NdMn2AlSn (P4/nmm)

The starting structure is that of CePd2Sn2 (P4/nmm), with Ce replaced by Nd, Pd replaced by Mn, and the Sn on one of its sites replaced by Al.

VASP relaxed the atoms and the lattice in PBE, with PBE PAW potentials (Al, Mn_pv, Sn_d, Nd_3), a 520 eV cutoff, Gaussian smearing of 0.1 eV and 6×6×1 k-points along the computed cell's own vectors. The spins are collinear and spin–orbit coupling is left out, so no moment has an orbital part. An atom's moment is the part within a sphere round it, so the atoms' moments needn't add up to the cell's. In a test, such moments on V to Ni lay typically 0.2 to 0.4 μB from measured ordered moments. In a test, a search of spin orders like the one below ended with antiparallel spins for three in four known antiferromagnets, and with parallel ones for seven in eight ferromagnets.

Computing times, on virtual CPUs of a shared Intel Xeon server
Method | k-points | Work | Runs | Total CPU time
PBE (VASP) | 6×6×1 | 1 cell of 20 atoms, relaxed | 12 | 4.5 h
A total includes any relaxation, mostly from another method's geometry, and further runs for band edges, spin states, other properties or references, whose cells and meshes can differ.

A machine-learned potential finds that the relaxed structure, once disturbed, distorts and gains about 7 meV per atom or more. The 4f electrons of Nd are frozen in the core, as in Nd³⁺, so no computed moment includes theirs. By Hund's rules the free ion has 3.27 μB, from spin and orbit together, and a crystal's field can lower that. The PBE formation energy is against the pure elements, each relaxed by the same method, and has no fitted corrections. In a test on known compounds, such values lay typically 0.05 eV per atom from measured enthalpies, and over 0.18 in one case of ten. It doesn't show whether the crystal is stable against other compounds.

The crystal is tetragonal (P4/nmm). Its 20-atom cell in JSON:
{"lattice_angstrom": [[4.5295, 0.0, 0.0], [0.0, 4.5295, 0.0], [0.0, 0.0, 20.7726]], "species": ["Al", "Al", "Al", "Al", "Mn", "Mn", "Mn", "Mn", "Mn", "Mn", "Mn", "Mn", "Sn", "Sn", "Sn", "Sn", "Nd", "Nd", "Nd", "Nd"], "fractional": [[0.0, 0.5, 0.4447], [0.5, 0.0, 0.0553], [0.0, 0.5, 0.9447], [0.5, 0.0, 0.5553], [0.0, 0.0, 0.0], [0.5, 0.5, 0.0], [0.0, 0.5, 0.3247], [0.5, 0.0, 0.1753], [0.0, 0.0, 0.5], [0.5, 0.5, 0.5], [0.0, 0.5, 0.8247], [0.5, 0.0, 0.6753], [0.0, 0.0, 0.25], [0.5, 0.5, 0.25], [0.0, 0.0, 0.75], [0.5, 0.5, 0.75], [0.0, 0.5, 0.1165], [0.5, 0.0, 0.3835], [0.0, 0.5, 0.6165], [0.5, 0.0, 0.8835]]}

Spin moments in μB, without the 4f electrons of Nd, in the same order of atoms:
PBE: 0.06 −0.06 −0.06 0.06 3.31 3.31 −3.43 3.43 −3.31 −3.31 3.43 −3.43 0.00 0.00 0.00 0.00 −0.01 0.01 0.01 −0.01

Property | Method and value
Net spin moment of the 20-atom cell, without the 4f electrons of Nd | PBE gives 0.00 μB
Formation energy | PBE gives −0.041 eV/atom
Volume | PBE gives 21.31 Å³ per atom

In PBE the state given has antiparallel spins that cancel, and no gap or one of under 0.1 eV. Its spins started with sizes of 4 μB on Mn. The cell was doubled to hold this order. The crystal was first relaxed from a start with parallel spins, and two other patterns of signs were then tried at that geometry. The lower lay 31 meV per atom of Mn below the first state, so it was relaxed in its turn and is the one given. The first had parallel spins, with a net moment of 28.58 μB for this cell. An order that wasn't tried may lie lower. The relaxation kept the symmetry of the atoms and their starting spins. Any distortions of under 0.02 Å were then averaged out.